Relaxed structures: RbKNaSb

In RbKNaSb, every Sb atom was replaced by P or As. Each began in the structure of RbKNaSb, and the atoms and the lattice relaxed within its symmetry.

RbKNaSb (P63mc), relaxed in BLYP (VASP):
{"group": "P6_3mc", "cell": {"a": 5.778, "c": 11.834}, "sites": [["K", "2b", "1/3", "2/3", 0.3226], ["Na", "2a", 0, 0, 0.1711], ["Rb", "2b", "1/3", "2/3", 0.0013], ["Sb", "2b", "1/3", "2/3", 0.6687]]}

RbKNaSb (P63mc), relaxed in r2SCAN0 (our DFT code):
{"group": "P6_3mc", "cell": {"a": 5.653, "c": 11.347}, "sites": [["K", "2b", "1/3", "2/3", 0.3266], ["Na", "2a", 0, 0, 0.1695], ["Rb", "2b", "1/3", "2/3", 0.0005], ["Sb", "2b", "1/3", "2/3", 0.667]]}

RbKNaSb (P63mc), relaxed in LDA (SIESTA):
{"group": "P6_3mc", "cell": {"a": 5.53, "c": 10.94}, "sites": [["K", "2b", "1/3", "2/3", 0.328], ["Na", "2a", 0, 0, 0.1702], ["Rb", "2b", "1/3", "2/3", 0.9996], ["Sb", "2b", "1/3", "2/3", 0.6658]]}

RbKNaP (P63mc), relaxed in MS-PBEl (VASP):
{"group": "P6_3mc", "cell": {"a": 5.321, "c": 11.107}, "sites": [["K", "2b", "1/3", "2/3", 0.3229], ["Na", "2a", 0, 0, 0.1678], ["P", "2b", "1/3", "2/3", 0.6703], ["Rb", "2b", "1/3", "2/3", 0.0027]]}

RbKNaP (P63mc), relaxed in r2SCAN0 (our DFT code):
{"group": "P6_3mc", "cell": {"a": 5.235, "c": 10.744}, "sites": [["K", "2b", "1/3", "2/3", 0.325], ["Na", "2a", 0, 0, 0.1692], ["P", "2b", "1/3", "2/3", 0.6685], ["Rb", "2b", "1/3", "2/3", 0.001]]}

RbKNaAs (P63mc), relaxed in HSE06 (our DFT code):
{"group": "P6_3mc", "cell": {"a": 5.383, "c": 11.035}, "sites": [["As", "2b", "1/3", "2/3", 0.6683], ["K", "2b", "1/3", "2/3", 0.3246], ["Na", "2a", 0, 0, 0.1697], ["Rb", "2b", "1/3", "2/3", 0.0011]]}

RbKNaAs (P63mc), relaxed in BLYP (VASP):
{"group": "P6_3mc", "cell": {"a": 5.454, "c": 11.707}, "sites": [["As", "2b", "1/3", "2/3", 0.6728], ["K", "2b", "1/3", "2/3", 0.3162], ["Na", "2a", 0, 0, 0.1718], ["Rb", "2b", "1/3", "2/3", 0.0029]]}

RbKNaAs (P63mc), relaxed in MS-PBEl (VASP):
{"group": "P6_3mc", "cell": {"a": 5.471, "c": 11.205}, "sites": [["As", "2b", "1/3", "2/3", 0.6686], ["K", "2b", "1/3", "2/3", 0.3247], ["Na", "2a", 0, 0, 0.169], ["Rb", "2b", "1/3", "2/3", 0.0014]]}

RbKNaAs (P63mc), relaxed in r2SCAN0 (our DFT code):
{"group": "P6_3mc", "cell": {"a": 5.356, "c": 10.91}, "sites": [["As", "2b", "1/3", "2/3", 0.6679], ["K", "2b", "1/3", "2/3", 0.3257], ["Na", "2a", 0, 0, 0.1693], ["Rb", "2b", "1/3", "2/3", 0.0008]]}

RbKNaAs (P63mc), held on the lattice of RbKNaSb, relaxed in HSE06 (our DFT code):
{"group": "P6_3mc", "cell": {"a": 5.675, "c": 11.429}, "sites": [["As", "2b", "1/3", "2/3", 0.6695], ["K", "2b", "1/3", "2/3", 0.3214], ["Na", "2a", 0, 0, 0.1704], ["Rb", "2b", "1/3", "2/3", 0.0024]]}

RbKNaAs (P63mc), held on the lattice of RbKNaSb, relaxed in r2SCAN0 (our DFT code):
{"group": "P6_3mc", "cell": {"a": 5.653, "c": 11.347}, "sites": [["As", "2b", "1/3", "2/3", 0.6692], ["K", "2b", "1/3", "2/3", 0.3219], ["Na", "2a", 0, 0, 0.17], ["Rb", "2b", "1/3", "2/3", 0.0025]]}
